Relaxed structures: Ga3Sn

The outermost plane of Sn on both faces of a (010) film of Ga3Sn was replaced by Zn, Ge or Pb. The film has 12 atoms in its cell. They relaxed, at the in-plane lattice that an earlier step gave it.

A (010) film of Ga3Sn, about 8 Å thick (on the ordered crystal's own axes), relaxed in PBE (GPAW):
12
Lattice="4.5754 0.004 0 -0.1514 7.7449 0 0 0 18.2257" pbc="T T F"
Sn -0.006 2.464 6.543
Ga 2.189 6.231 6.519
Ga 2.259 1.015 6.755
Ga -0.07 5.172 6.893
Ga 3.645 1.323 9.113
Ga 1.081 3.23 9.113
Ga 2.93 5.018 9.113
Sn 0.991 7.15 9.113
Ga -0.07 5.172 11.333
Ga 2.259 1.015 11.471
Sn -0.006 2.464 11.683
Ga 2.189 6.231 11.707

A (010) film of Ga3Sn, about 8 Å thick (on the ordered crystal's own axes), with Zn for the outermost Sn, relaxed in PBE (GPAW):
12
Lattice="4.5754 0.004 0 -0.1514 7.7449 0 0 0 18.1696" pbc="T T F"
Ga 2.218 6.435 6.402
Ga -0.05 5.237 6.588
Ga 1.897 1.221 6.844
Zn 4.246 2.751 7.294
Ga 3.714 0.806 9.085
Ga 1.705 2.885 9.085
Ga 3.402 4.823 9.085
Sn 1.099 6.689 9.085
Zn 4.246 2.751 10.876
Ga 1.897 1.221 11.326
Ga -0.05 5.237 11.582
Ga 2.218 6.435 11.768

A (010) film of Ga3Sn, about 8 Å thick (on the ordered crystal's own axes), with Ge for the outermost Sn, relaxed in PBE (GPAW):
12
Lattice="4.5754 0.004 0 -0.1514 7.7449 0 0 0 18.1696" pbc="T T F"
Ga 2.198 6.266 6.517
Ga 2.238 1.121 6.72
Ge -0.009 2.442 6.737
Ga -0.055 5.049 6.832
Ga 3.652 1.32 9.085
Ga 1.077 3.229 9.085
Ga 2.928 5.038 9.085
Sn 0.993 7.143 9.085
Ga -0.055 5.049 11.338
Ga 2.238 1.121 11.45
Ge -0.009 2.442 11.432
Ga 2.198 6.266 11.652

A (010) film of Ga3Sn, about 8 Å thick (on the ordered crystal's own axes), with Pb for the outermost Sn, relaxed in PBE (GPAW):
12
Lattice="4.5754 0.004 0 -0.1514 7.7449 0 0 0 18.1696" pbc="T T F"
Pb -0.021 2.488 6.342
Ga 2.204 6.217 6.454
Ga 2.232 0.98 6.86
Ga -0.052 5.208 6.972
Ga 3.687 1.412 9.085
Ga 1.16 3.141 9.085
Ga 2.888 5.024 9.085
Sn 0.933 7.122 9.085
Ga -0.052 5.208 11.198
Ga 2.232 0.98 11.309
Ga 2.204 6.217 11.715
Pb -0.021 2.488 11.827
